Relaxed structures: CaPd12Sn3

In CaPd12Sn3, one Sn atom in 6 (site 2 of 2) was replaced by Ga, Sb or Pb. All runs used one cell of 32 atoms, in which the atoms and the lattice relaxed.

CaPd12Sn3 (P4/mmm), relaxed in PBEsol:
{"group": "P4/mmm", "cell": {"a": 4.0, "c": 15.915}, "sites": [["Ca", "1a", 0, 0, 0], ["Pd", "1c", 0.5, 0.5, 0], ["Pd", "1d", 0.5, 0.5, 0.5], ["Pd", "2h", 0.5, 0.5, 0.2538], ["Pd", "4i", 0, 0.5, 0.1317], ["Pd", "4i", 0, 0.5, 0.3763], ["Sn", "1b", 0, 0, 0.5], ["Sn", "2g", 0, 0, 0.2516]]}

CaPd12Sn3 (P4/mmm), relaxed in r2SCAN+SOC:
{"group": "P4/mmm", "cell": {"a": 4.031, "c": 16.048}, "sites": [["Ca", "1a", 0, 0, 0], ["Pd", "1c", 0.5, 0.5, 0], ["Pd", "1d", 0.5, 0.5, 0.5], ["Pd", "2h", 0.5, 0.5, 0.2541], ["Pd", "4i", 0, 0.5, 0.1326], ["Pd", "4i", 0, 0.5, 0.3765], ["Sn", "1b", 0, 0, 0.5], ["Sn", "2g", 0, 0, 0.252]]}

CaPd12Sn3 (P4/mmm), relaxed in HSE12:
{"group": "P4/mmm", "cell": {"a": 4.03, "c": 16.03}, "sites": [["Ca", "1a", 0, 0, 0], ["Pd", "1c", 0.5, 0.5, 0], ["Pd", "1d", 0.5, 0.5, 0.5], ["Pd", "2h", 0.5, 0.5, 0.2549], ["Pd", "4i", 0, 0.5, 0.1341], ["Pd", "4i", 0, 0.5, 0.3768], ["Sn", "1b", 0, 0, 0.5], ["Sn", "2g", 0, 0, 0.2525]]}

CaPd12Sn3 (P4/mmm), relaxed in HSE06:
{"group": "P4/mmm", "cell": {"a": 4.034, "c": 16.049}, "sites": [["Ca", "1a", 0, 0, 0], ["Pd", "1c", 0.5, 0.5, 0], ["Pd", "1d", 0.5, 0.5, 0.5], ["Pd", "2h", 0.5, 0.5, 0.2548], ["Pd", "4i", 0, 0.5, 0.1339], ["Pd", "4i", 0, 0.5, 0.3768], ["Sn", "1b", 0, 0, 0.5], ["Sn", "2g", 0, 0, 0.2525]]}

Ga substituting for Sn (site 2 of 2) in CaPd12Sn3 (P4/mmm), 1 in 6, relaxed in r2SCAN:
{"group": "I4mm", "cell": {"a": 5.694, "c": 31.86}, "sites": [["Ca", "2a", 0, 0, 0.0005], ["Ca", "2a", 0, 0, 0.5019], ["Ga", "2a", 0, 0, 0.126], ["Pd", "4b", 0, 0.5, 0.0009], ["Pd", "4b", 0, 0.5, 0.127], ["Pd", "4b", 0, 0.5, 0.2492], ["Pd", "4b", 0, 0.5, 0.3731], ["Pd", "8c", 0.2457, 0.2457, 0.068], ["Pd", "8c", 0.2471, 0.2471, 0.1867], ["Pd", "8c", 0.2495, 0.2495, 0.8113], ["Pd", "8c", 0.2495, 0.2495, 0.4342], ["Sn", "2a", 0, 0, 0.2491], ["Sn", "2a", 0, 0, 0.3736], ["Sn", "2a", 0, 0, 0.6259], ["Sn", "2a", 0, 0, 0.7479], ["Sn", "2a", 0, 0, 0.8741]]}

Ga substituting for Sn (site 2 of 2) in CaPd12Sn3 (P4/mmm), 1 in 6, relaxed in PBEsol:
{"group": "I4mm", "cell": {"a": 5.649, "c": 31.623}, "sites": [["Ca", "2a", 0, 0, 0.0005], ["Ca", "2a", 0, 0, 0.5019], ["Ga", "2a", 0, 0, 0.1258], ["Pd", "4b", 0, 0.5, 0.0009], ["Pd", "4b", 0, 0.5, 0.1267], ["Pd", "4b", 0, 0.5, 0.2491], ["Pd", "4b", 0, 0.5, 0.3733], ["Pd", "8c", 0.2458, 0.2458, 0.0675], ["Pd", "8c", 0.2471, 0.2471, 0.1866], ["Pd", "8c", 0.2495, 0.2495, 0.8114], ["Pd", "8c", 0.2495, 0.2495, 0.4347], ["Sn", "2a", 0, 0, 0.2492], ["Sn", "2a", 0, 0, 0.3738], ["Sn", "2a", 0, 0, 0.6257], ["Sn", "2a", 0, 0, 0.748], ["Sn", "2a", 0, 0, 0.8743]]}

Ga substituting for Sn (site 2 of 2) in CaPd12Sn3 (P4/mmm), 1 in 6, relaxed in HSE12:
{"group": "I4mm", "cell": {"a": 5.686, "c": 31.923}, "sites": [["Ca", "2a", 0, 0, 0.0006], ["Ca", "2a", 0, 0, 0.5018], ["Ga", "2a", 0, 0, 0.126], ["Pd", "4b", 0, 0.5, 0.0006], ["Pd", "4b", 0, 0.5, 0.1273], ["Pd", "4b", 0, 0.5, 0.2494], ["Pd", "4b", 0, 0.5, 0.3728], ["Pd", "8c", 0.2466, 0.2466, 0.0685], ["Pd", "8c", 0.2476, 0.2476, 0.1873], ["Pd", "8c", 0.2495, 0.2495, 0.8112], ["Pd", "8c", 0.2496, 0.2496, 0.4333], ["Sn", "2a", 0, 0, 0.2491], ["Sn", "2a", 0, 0, 0.3731], ["Sn", "2a", 0, 0, 0.6263], ["Sn", "2a", 0, 0, 0.7479], ["Sn", "2a", 0, 0, 0.8736]]}

Ga substituting for Sn (site 2 of 2) in CaPd12Sn3 (P4/mmm), 1 in 6, relaxed in HSE06:
{"group": "I4mm", "cell": {"a": 5.69, "c": 31.981}, "sites": [["Ca", "2a", 0, 0, 0.0005], ["Ca", "2a", 0, 0, 0.5017], ["Ga", "2a", 0, 0, 0.1261], ["Pd", "4b", 0, 0.5, 0.0006], ["Pd", "4b", 0, 0.5, 0.1273], ["Pd", "4b", 0, 0.5, 0.2494], ["Pd", "4b", 0, 0.5, 0.3728], ["Pd", "8c", 0.2464, 0.2464, 0.0684], ["Pd", "8c", 0.2476, 0.2476, 0.1872], ["Pd", "8c", 0.2496, 0.2496, 0.8112], ["Pd", "8c", 0.2496, 0.2496, 0.4334], ["Sn", "2a", 0, 0, 0.2491], ["Sn", "2a", 0, 0, 0.3732], ["Sn", "2a", 0, 0, 0.6263], ["Sn", "2a", 0, 0, 0.748], ["Sn", "2a", 0, 0, 0.8736]]}

Sb substituting for Sn (site 2 of 2) in CaPd12Sn3 (P4/mmm), 1 in 6, relaxed in r2SCAN:
{"group": "I4mm", "cell": {"a": 5.702, "c": 32.109}, "sites": [["Ca", "2a", 0, 0, 0.4995], ["Ca", "2a", 0, 0, 0.9999], ["Pd", "4b", 0, 0.5, 0.0003], ["Pd", "4b", 0, 0.5, 0.1272], ["Pd", "4b", 0, 0.5, 0.2498], ["Pd", "4b", 0, 0.5, 0.3728], ["Pd", "8c", 0.2494, 0.2494, 0.5662], ["Pd", "8c", 0.2497, 0.2497, 0.3118], ["Pd", "8c", 0.2498, 0.2498, 0.6882], ["Pd", "8c", 0.2499, 0.2499, 0.9337], ["Sb", "2a", 0, 0, 0.1253], ["Sn", "2a", 0, 0, 0.2505], ["Sn", "2a", 0, 0, 0.3743], ["Sn", "2a", 0, 0, 0.6261], ["Sn", "2a", 0, 0, 0.7506], ["Sn", "2a", 0, 0, 0.8741]]}

Sb substituting for Sn (site 2 of 2) in CaPd12Sn3 (P4/mmm), 1 in 6, relaxed in PBEsol:
{"group": "I4mm", "cell": {"a": 5.658, "c": 31.848}, "sites": [["Ca", "2a", 0, 0, 0.4996], ["Ca", "2a", 0, 0, 0.9999], ["Pd", "4b", 0, 0.5, 0.0003], ["Pd", "4b", 0, 0.5, 0.127], ["Pd", "4b", 0, 0.5, 0.2498], ["Pd", "4b", 0, 0.5, 0.373], ["Pd", "8c", 0.2495, 0.2495, 0.5659], ["Pd", "8c", 0.2498, 0.2498, 0.3118], ["Pd", "8c", 0.2499, 0.2499, 0.9341], ["Pd", "8c", 0.25, 0.25, 0.6881], ["Sb", "2a", 0, 0, 0.1252], ["Sn", "2a", 0, 0, 0.2504], ["Sn", "2a", 0, 0, 0.3744], ["Sn", "2a", 0, 0, 0.626], ["Sn", "2a", 0, 0, 0.7506], ["Sn", "2a", 0, 0, 0.8743]]}

Sb substituting for Sn (site 2 of 2) in CaPd12Sn3 (P4/mmm), 1 in 6, relaxed in HSE12:
{"group": "I4mm", "cell": {"a": 5.697, "c": 32.075}, "sites": [["Ca", "2a", 0, 0, 0.4996], ["Ca", "2a", 0, 0, 0.9998], ["Pd", "4b", 0, 0.5, 0.0004], ["Pd", "4b", 0, 0.5, 0.1275], ["Pd", "4b", 0, 0.5, 0.2497], ["Pd", "4b", 0, 0.5, 0.3725], ["Pd", "8c", 0.2497, 0.2497, 0.3115], ["Pd", "8c", 0.2498, 0.2498, 0.933], ["Pd", "8c", 0.2499, 0.2499, 0.1882], ["Pd", "8c", 0.2499, 0.2499, 0.5671], ["Sb", "2a", 0, 0, 0.1257], ["Sn", "2a", 0, 0, 0.2505], ["Sn", "2a", 0, 0, 0.374], ["Sn", "2a", 0, 0, 0.6263], ["Sn", "2a", 0, 0, 0.7506], ["Sn", "2a", 0, 0, 0.8738]]}

Sb substituting for Sn (site 2 of 2) in CaPd12Sn3 (P4/mmm), 1 in 6, relaxed in HSE06:
{"group": "I4mm", "cell": {"a": 5.704, "c": 32.109}, "sites": [["Ca", "2a", 0, 0, 0.4996], ["Ca", "2a", 0, 0, 0.9998], ["Pd", "4b", 0, 0.5, 0.0004], ["Pd", "4b", 0, 0.5, 0.1275], ["Pd", "4b", 0, 0.5, 0.2497], ["Pd", "4b", 0, 0.5, 0.3725], ["Pd", "8c", 0.2497, 0.2497, 0.3116], ["Pd", "8c", 0.2499, 0.2499, 0.9331], ["Pd", "8c", 0.2499, 0.2499, 0.567], ["Pd", "8c", 0.2499, 0.2499, 0.1882], ["Sb", "2a", 0, 0, 0.1257], ["Sn", "2a", 0, 0, 0.2505], ["Sn", "2a", 0, 0, 0.374], ["Sn", "2a", 0, 0, 0.6263], ["Sn", "2a", 0, 0, 0.7506], ["Sn", "2a", 0, 0, 0.8738]]}

Pb substituting for Sn (site 2 of 2) in CaPd12Sn3 (P4/mmm), 1 in 6, relaxed in r2SCAN:
{"group": "I4mm", "cell": {"a": 5.713, "c": 32.172}, "sites": [["Ca", "2a", 0, 0, 0.4991], ["Ca", "2a", 0, 0, 0.9996], ["Pb", "2a", 0, 0, 0.126], ["Pd", "4b", 0, 0.5, 0.1271], ["Pd", "4b", 0, 0.5, 0.2506], ["Pd", "4b", 0, 0.5, 0.373], ["Pd", "4b", 0, 0.5, 0.4993], ["Pd", "8c", 0.247, 0.247, 0.5651], ["Pd", "8c", 0.2474, 0.2474, 0.6894], ["Pd", "8c", 0.2497, 0.2497, 0.3121], ["Pd", "8c", 0.2497, 0.2497, 0.9334], ["Sn", "2a", 0, 0, 0.2502], ["Sn", "2a", 0, 0, 0.3741], ["Sn", "2a", 0, 0, 0.6261], ["Sn", "2a", 0, 0, 0.751], ["Sn", "2a", 0, 0, 0.8739]]}

Pb substituting for Sn (site 2 of 2) in CaPd12Sn3 (P4/mmm), 1 in 6, relaxed in PBEsol:
{"group": "I4mm", "cell": {"a": 5.669, "c": 31.895}, "sites": [["Ca", "2a", 0, 0, 0.4992], ["Ca", "2a", 0, 0, 0.9997], ["Pb", "2a", 0, 0, 0.1258], ["Pd", "4b", 0, 0.5, 0.127], ["Pd", "4b", 0, 0.5, 0.2506], ["Pd", "4b", 0, 0.5, 0.3731], ["Pd", "4b", 0, 0.5, 0.4994], ["Pd", "8c", 0.2474, 0.2474, 0.5648], ["Pd", "8c", 0.2477, 0.2477, 0.6892], ["Pd", "8c", 0.2497, 0.2497, 0.3121], ["Pd", "8c", 0.2497, 0.2497, 0.9338], ["Sn", "2a", 0, 0, 0.2502], ["Sn", "2a", 0, 0, 0.3743], ["Sn", "2a", 0, 0, 0.6259], ["Sn", "2a", 0, 0, 0.7509], ["Sn", "2a", 0, 0, 0.8741]]}

Pb substituting for Sn (site 2 of 2) in CaPd12Sn3 (P4/mmm), 1 in 6, relaxed in r2SCAN+SOC:
{"group": "I4mm", "cell": {"a": 5.712, "c": 32.163}, "sites": [["Ca", "2a", 0, 0, 0.4991], ["Ca", "2a", 0, 0, 0.9996], ["Pb", "2a", 0, 0, 0.126], ["Pd", "4b", 0, 0.5, 0.1271], ["Pd", "4b", 0, 0.5, 0.2506], ["Pd", "4b", 0, 0.5, 0.373], ["Pd", "4b", 0, 0.5, 0.4993], ["Pd", "8c", 0.2472, 0.2472, 0.5652], ["Pd", "8c", 0.2475, 0.2475, 0.6894], ["Pd", "8c", 0.2497, 0.2497, 0.312], ["Pd", "8c", 0.2497, 0.2497, 0.9334], ["Sn", "2a", 0, 0, 0.2502], ["Sn", "2a", 0, 0, 0.3741], ["Sn", "2a", 0, 0, 0.6261], ["Sn", "2a", 0, 0, 0.7509], ["Sn", "2a", 0, 0, 0.8739]]}

Pb substituting for Sn (site 2 of 2) in CaPd12Sn3 (P4/mmm), 1 in 6, relaxed in HSE12:
{"group": "I4mm", "cell": {"a": 5.712, "c": 32.124}, "sites": [["Ca", "2a", 0, 0, 0.4993], ["Ca", "2a", 0, 0, 0.9997], ["Pb", "2a", 0, 0, 0.1263], ["Pd", "4b", 0, 0.5, 0.1275], ["Pd", "4b", 0, 0.5, 0.2506], ["Pd", "4b", 0, 0.5, 0.3726], ["Pd", "4b", 0, 0.5, 0.4994], ["Pd", "8c", 0.2473, 0.2473, 0.566], ["Pd", "8c", 0.2475, 0.2475, 0.6895], ["Pd", "8c", 0.2497, 0.2497, 0.3118], ["Pd", "8c", 0.2499, 0.2499, 0.9326], ["Sn", "2a", 0, 0, 0.2502], ["Sn", "2a", 0, 0, 0.3738], ["Sn", "2a", 0, 0, 0.6263], ["Sn", "2a", 0, 0, 0.7509], ["Sn", "2a", 0, 0, 0.8737]]}

Pb substituting for Sn (site 2 of 2) in CaPd12Sn3 (P4/mmm), 1 in 6, relaxed in HSE06:
{"group": "I4mm", "cell": {"a": 5.718, "c": 32.163}, "sites": [["Ca", "2a", 0, 0, 0.4992], ["Ca", "2a", 0, 0, 0.9996], ["Pb", "2a", 0, 0, 0.1263], ["Pd", "4b", 0, 0.5, 0.1274], ["Pd", "4b", 0, 0.5, 0.2506], ["Pd", "4b", 0, 0.5, 0.3726], ["Pd", "4b", 0, 0.5, 0.4993], ["Pd", "8c", 0.2472, 0.2472, 0.5659], ["Pd", "8c", 0.2475, 0.2475, 0.6895], ["Pd", "8c", 0.2497, 0.2497, 0.3119], ["Pd", "8c", 0.2498, 0.2498, 0.9327], ["Sn", "2a", 0, 0, 0.2502], ["Sn", "2a", 0, 0, 0.3738], ["Sn", "2a", 0, 0, 0.6263], ["Sn", "2a", 0, 0, 0.751], ["Sn", "2a", 0, 0, 0.8737]]}
